Relaxed structures: Sr3Mg2In9

In Sr3Mg2In9, one In atom in 18 (8-fold site) was replaced by Si, Ge or Ag. All runs used one cell of 28 atoms, in which the atoms and the lattice relaxed.

Sr3Mg2In9 (C2/m), relaxed in r2SCAN (our DFT code):
{"group": "C2/m", "cell": {"a": 15.244, "b": 10.991, "c": 4.856, "beta": 108.5}, "sites": [["In", "2b", 0, 0.5, 0], ["In", "8j", 0.144, 0.2844, 0.1439], ["In", "8j", 0.1548, 0.1333, 0.6543], ["Mg", "4h", 0, 0.3142, 0.5], ["Sr", "2a", 0, 0, 0], ["Sr", "4i", 0.2008, 0.5, 0.7016]]}

Sr3Mg2In9 (C2/m), relaxed in PBEsol (our DFT code):
{"group": "C2/m", "cell": {"a": 15.019, "b": 10.925, "c": 4.814, "beta": 108.63}, "sites": [["In", "2b", 0, 0.5, 0], ["In", "8j", 0.1438, 0.2842, 0.1439], ["In", "8j", 0.1541, 0.1326, 0.6541], ["Mg", "4h", 0, 0.3155, 0.5], ["Sr", "2a", 0, 0, 0], ["Sr", "4i", 0.2013, 0.5, 0.702]]}

Sr3Mg2In9 (C2/m), relaxed in SG4 (VASP):
{"group": "C2/m", "cell": {"a": 15.012, "b": 10.923, "c": 4.824, "beta": 108.68}, "sites": [["In", "2b", 0, 0.5, 0], ["In", "8j", 0.1435, 0.2841, 0.1436], ["In", "8j", 0.1541, 0.1328, 0.6541], ["Mg", "4h", 0, 0.3156, 0.5], ["Sr", "2a", 0, 0, 0], ["Sr", "4i", 0.2015, 0.5, 0.7021]]}

Sr3Mg2In9 (C2/m), relaxed in r2SCAN+rVV10 (our DFT code):
{"group": "C2/m", "cell": {"a": 15.142, "b": 10.914, "c": 4.834, "beta": 108.54}, "sites": [["In", "2b", 0, 0.5, 0], ["In", "8j", 0.1443, 0.2846, 0.1441], ["In", "8j", 0.1542, 0.1334, 0.6537], ["Mg", "4h", 0, 0.3153, 0.5], ["Sr", "2a", 0, 0, 0], ["Sr", "4i", 0.2014, 0.5, 0.7022]]}

Sr3Mg2In9 (C2/m), relaxed in HSE06 (our DFT code):
{"group": "C2/m", "cell": {"a": 15.273, "b": 10.996, "c": 4.877, "beta": 108.52}, "sites": [["In", "2b", 0, 0.5, 0], ["In", "8j", 0.1445, 0.2843, 0.1443], ["In", "8j", 0.1544, 0.1334, 0.6539], ["Mg", "4h", 0, 0.3156, 0.5], ["Sr", "2a", 0, 0, 0], ["Sr", "4i", 0.2014, 0.5, 0.7023]]}

Si substituting for In (8-fold site) in Sr3Mg2In9 (C2/m), 1 in 18, relaxed in r2SCAN (our DFT code):
{"group": "C2/m", "cell": {"a": 15.172, "b": 10.991, "c": 9.629, "beta": 108.44}, "sites": [["In", "2b", 0, 0.5, 0], ["In", "8j", 0.1401, 0.2867, 0.57], ["In", "8j", 0.1429, 0.2843, 0.0712], ["In", "8j", 0.1551, 0.1333, 0.8267], ["In", "8j", 0.1563, 0.1339, 0.3285], ["Mg", "8j", 0.0001, 0.3178, 0.2573], ["Si", "2d", 0, 0.5, 0.5], ["Sr", "2a", 0, 0, 0], ["Sr", "2c", 0, 0, 0.5], ["Sr", "4i", 0.1997, 0.5, 0.3516], ["Sr", "4i", 0.1997, 0.5, 0.8484]]}

Si substituting for In (8-fold site) in Sr3Mg2In9 (C2/m), 1 in 18, relaxed in PBEsol (our DFT code):
{"group": "C2/m", "cell": {"a": 14.952, "b": 10.88, "c": 9.58, "beta": 108.62}, "sites": [["In", "2b", 0, 0.5, 0], ["In", "8j", 0.1401, 0.2886, 0.57], ["In", "8j", 0.143, 0.2842, 0.0713], ["In", "8j", 0.1535, 0.1335, 0.8252], ["In", "8j", 0.1547, 0.1339, 0.3283], ["Mg", "8j", 0, 0.3213, 0.2565], ["Si", "2d", 0, 0.5, 0.5], ["Sr", "2a", 0, 0, 0], ["Sr", "2c", 0, 0, 0.5], ["Sr", "4i", 0.2014, 0.5, 0.3519], ["Sr", "4i", 0.2019, 0.5, 0.8503]]}

Si substituting for In (8-fold site) in Sr3Mg2In9 (C2/m), 1 in 18, relaxed in SG4 (VASP):
{"group": "C2/m", "cell": {"a": 14.949, "b": 10.865, "c": 9.605, "beta": 108.69}, "sites": [["In", "2b", 0, 0.5, 0], ["In", "8j", 0.1393, 0.2888, 0.5696], ["In", "8j", 0.1426, 0.2839, 0.071], ["In", "8j", 0.1535, 0.1338, 0.825], ["In", "8j", 0.1549, 0.1343, 0.3286], ["Mg", "8j", 0, 0.3217, 0.2563], ["Si", "2d", 0, 0.5, 0.5], ["Sr", "2a", 0, 0, 0], ["Sr", "2c", 0, 0, 0.5], ["Sr", "4i", 0.2016, 0.5, 0.3518], ["Sr", "4i", 0.2023, 0.5, 0.8505]]}

Si substituting for In (8-fold site) in Sr3Mg2In9 (C2/m), 1 in 18, relaxed in r2SCAN+rVV10 (our DFT code):
{"group": "C2/m", "cell": {"a": 15.065, "b": 10.935, "c": 9.582, "beta": 108.48}, "sites": [["In", "2b", 0, 0.5, 0], ["In", "8j", 0.1402, 0.2864, 0.5701], ["In", "8j", 0.143, 0.2844, 0.0712], ["In", "8j", 0.1549, 0.133, 0.8266], ["In", "8j", 0.156, 0.1337, 0.3282], ["Mg", "8j", 0.0001, 0.3177, 0.257], ["Si", "2d", 0, 0.5, 0.5], ["Sr", "2a", 0, 0, 0], ["Sr", "2c", 0, 0, 0.5], ["Sr", "4i", 0.1996, 0.5, 0.8483], ["Sr", "4i", 0.1997, 0.5, 0.3519]]}

Si substituting for In (8-fold site) in Sr3Mg2In9 (C2/m), 1 in 18, relaxed in HSE06 (our DFT code):
{"group": "C2/m", "cell": {"a": 15.212, "b": 10.966, "c": 9.692, "beta": 108.49}, "sites": [["In", "2b", 0, 0.5, 0], ["In", "8j", 0.1406, 0.2873, 0.5702], ["In", "8j", 0.1431, 0.2842, 0.0713], ["In", "8j", 0.1546, 0.1339, 0.826], ["In", "8j", 0.1557, 0.1343, 0.3284], ["Mg", "8j", 0.0001, 0.3209, 0.2582], ["Si", "2d", 0, 0.5, 0.5], ["Sr", "2a", 0, 0, 0], ["Sr", "2c", 0, 0, 0.5], ["Sr", "4i", 0.2012, 0.5, 0.3519], ["Sr", "4i", 0.2014, 0.5, 0.8497]]}

Ge substituting for In (8-fold site) in Sr3Mg2In9 (C2/m), 1 in 18, relaxed in r2SCAN (our DFT code):
{"group": "C2/m", "cell": {"a": 15.176, "b": 11.055, "c": 9.618, "beta": 108.44}, "sites": [["Ge", "2d", 0, 0.5, 0.5], ["In", "2b", 0, 0.5, 0], ["In", "8j", 0.1414, 0.283, 0.5707], ["In", "8j", 0.1427, 0.2843, 0.071], ["In", "8j", 0.156, 0.1323, 0.8281], ["In", "8j", 0.1569, 0.1328, 0.3277], ["Mg", "8j", 0.0002, 0.3139, 0.2565], ["Sr", "2a", 0, 0, 0], ["Sr", "2c", 0, 0, 0.5], ["Sr", "4i", 0.1978, 0.5, 0.8469], ["Sr", "4i", 0.1988, 0.5, 0.3516]]}

Ge substituting for In (8-fold site) in Sr3Mg2In9 (C2/m), 1 in 18, relaxed in PBEsol (our DFT code):
{"group": "C2/m", "cell": {"a": 14.962, "b": 10.947, "c": 9.565, "beta": 108.61}, "sites": [["Ge", "2d", 0, 0.5, 0.5], ["In", "2b", 0, 0.5, 0], ["In", "8j", 0.1417, 0.2847, 0.5709], ["In", "8j", 0.143, 0.2843, 0.0712], ["In", "8j", 0.1544, 0.1323, 0.8268], ["In", "8j", 0.1552, 0.1327, 0.3274], ["Mg", "8j", 0.0001, 0.3172, 0.2556], ["Sr", "2a", 0, 0, 0], ["Sr", "2c", 0, 0, 0.5], ["Sr", "4i", 0.2, 0.5, 0.8488], ["Sr", "4i", 0.2005, 0.5, 0.3519]]}

Ge substituting for In (8-fold site) in Sr3Mg2In9 (C2/m), 1 in 18, relaxed in SG4 (VASP):
{"group": "C2/m", "cell": {"a": 14.966, "b": 10.926, "c": 9.592, "beta": 108.66}, "sites": [["Ge", "2d", 0, 0.5, 0.5], ["In", "2b", 0, 0.5, 0], ["In", "8j", 0.1408, 0.2848, 0.5705], ["In", "8j", 0.1424, 0.2838, 0.071], ["In", "8j", 0.1548, 0.1327, 0.827], ["In", "8j", 0.1558, 0.133, 0.328], ["Mg", "8j", 0.0001, 0.3171, 0.2553], ["Sr", "2a", 0, 0, 0], ["Sr", "2c", 0, 0, 0.5], ["Sr", "4i", 0.1999, 0.5, 0.849], ["Sr", "4i", 0.2004, 0.5, 0.3516]]}

Ge substituting for In (8-fold site) in Sr3Mg2In9 (C2/m), 1 in 18, relaxed in r2SCAN+rVV10 (our DFT code):
{"group": "C2/m", "cell": {"a": 15.077, "b": 10.987, "c": 9.574, "beta": 108.49}, "sites": [["Ge", "2d", 0, 0.5, 0.5], ["In", "2b", 0, 0.5, 0], ["In", "8j", 0.1417, 0.283, 0.5708], ["In", "8j", 0.1428, 0.2845, 0.0711], ["In", "8j", 0.1557, 0.1321, 0.828], ["In", "8j", 0.1565, 0.1327, 0.3275], ["Mg", "8j", 0.0002, 0.3144, 0.2565], ["Sr", "2a", 0, 0, 0], ["Sr", "2c", 0, 0, 0.5], ["Sr", "4i", 0.198, 0.5, 0.8471], ["Sr", "4i", 0.199, 0.5, 0.3518]]}

Ge substituting for In (8-fold site) in Sr3Mg2In9 (C2/m), 1 in 18, relaxed in HSE06 (our DFT code):
{"group": "C2/m", "cell": {"a": 15.213, "b": 11.052, "c": 9.67, "beta": 108.48}, "sites": [["Ge", "2d", 0, 0.5, 0.5], ["In", "2b", 0, 0.5, 0], ["In", "8j", 0.1419, 0.2834, 0.5708], ["In", "8j", 0.1431, 0.2842, 0.0712], ["In", "8j", 0.1556, 0.1325, 0.8276], ["In", "8j", 0.1566, 0.133, 0.3277], ["Mg", "8j", 0.0002, 0.3158, 0.2566], ["Sr", "2a", 0, 0, 0], ["Sr", "2c", 0, 0, 0.5], ["Sr", "4i", 0.1988, 0.5, 0.8479], ["Sr", "4i", 0.1998, 0.5, 0.3517]]}

Ag substituting for In (8-fold site) in Sr3Mg2In9 (C2/m), 1 in 18, relaxed in r2SCAN (our DFT code):
{"group": "C2/m", "cell": {"a": 15.298, "b": 10.642, "c": 9.813, "beta": 108.58}, "sites": [["Ag", "2d", 0, 0.5, 0.5], ["In", "2b", 0, 0.5, 0], ["In", "8j", 0.1401, 0.2948, 0.5703], ["In", "8j", 0.1443, 0.2848, 0.0729], ["In", "8j", 0.1514, 0.1374, 0.8243], ["In", "8j", 0.154, 0.1371, 0.3294], ["Mg", "8j", 0.0006, 0.331, 0.2598], ["Sr", "2a", 0, 0, 0], ["Sr", "2c", 0, 0, 0.5], ["Sr", "4i", 0.2087, 0.5, 0.8574], ["Sr", "4i", 0.2094, 0.5, 0.3517]]}

Ag substituting for In (8-fold site) in Sr3Mg2In9 (C2/m), 1 in 18, relaxed in PBEsol (our DFT code):
{"group": "C2/m", "cell": {"a": 15.097, "b": 10.523, "c": 9.76, "beta": 108.72}, "sites": [["Ag", "2d", 0, 0.5, 0.5], ["In", "2b", 0, 0.5, 0], ["In", "8j", 0.1403, 0.2963, 0.5705], ["In", "8j", 0.1444, 0.2853, 0.0728], ["In", "8j", 0.1503, 0.1377, 0.8234], ["In", "8j", 0.1528, 0.1374, 0.3291], ["Mg", "8j", 0.0007, 0.3338, 0.2596], ["Sr", "2a", 0, 0, 0], ["Sr", "2c", 0, 0, 0.5], ["Sr", "4i", 0.2102, 0.5, 0.8585], ["Sr", "4i", 0.2108, 0.5, 0.3523]]}

Ag substituting for In (8-fold site) in Sr3Mg2In9 (C2/m), 1 in 18, relaxed in SG4 (VASP):
{"group": "C2/m", "cell": {"a": 15.086, "b": 10.529, "c": 9.775, "beta": 108.77}, "sites": [["Ag", "2d", 0, 0.5, 0.5], ["In", "2b", 0, 0.5, 0], ["In", "8j", 0.1398, 0.2959, 0.5702], ["In", "8j", 0.1439, 0.2851, 0.0726], ["In", "8j", 0.1505, 0.1377, 0.8234], ["In", "8j", 0.153, 0.1375, 0.3292], ["Mg", "8j", 0.0006, 0.3334, 0.2589], ["Sr", "2a", 0, 0, 0], ["Sr", "2c", 0, 0, 0.5], ["Sr", "4i", 0.2101, 0.5, 0.8584], ["Sr", "4i", 0.2107, 0.5, 0.3522]]}

Ag substituting for In (8-fold site) in Sr3Mg2In9 (C2/m), 1 in 18, relaxed in r2SCAN+rVV10 (our DFT code):
{"group": "C2/m", "cell": {"a": 15.194, "b": 10.563, "c": 9.777, "beta": 108.64}, "sites": [["Ag", "2d", 0, 0.5, 0.5], ["In", "2b", 0, 0.5, 0], ["In", "8j", 0.1401, 0.2949, 0.5703], ["In", "8j", 0.1443, 0.2848, 0.0728], ["In", "8j", 0.1513, 0.1374, 0.8241], ["In", "8j", 0.1538, 0.1372, 0.3293], ["Mg", "8j", 0.0006, 0.3318, 0.2596], ["Sr", "2a", 0, 0, 0], ["Sr", "2c", 0, 0, 0.5], ["Sr", "4i", 0.209, 0.5, 0.8575], ["Sr", "4i", 0.2097, 0.5, 0.3519]]}

Ag substituting for In (8-fold site) in Sr3Mg2In9 (C2/m), 1 in 18, relaxed in HSE06 (our DFT code):
{"group": "C2/m", "cell": {"a": 15.315, "b": 10.656, "c": 9.858, "beta": 108.63}, "sites": [["Ag", "2d", 0, 0.5, 0.5], ["In", "2b", 0, 0.5, 0], ["In", "8j", 0.1406, 0.2939, 0.5707], ["In", "8j", 0.1442, 0.2846, 0.0728], ["In", "8j", 0.1518, 0.1373, 0.8247], ["In", "8j", 0.154, 0.1371, 0.3293], ["Mg", "8j", 0.0006, 0.3318, 0.2598], ["Sr", "2a", 0, 0, 0], ["Sr", "2c", 0, 0, 0.5], ["Sr", "4i", 0.2087, 0.5, 0.8572], ["Sr", "4i", 0.2095, 0.5, 0.3518]]}
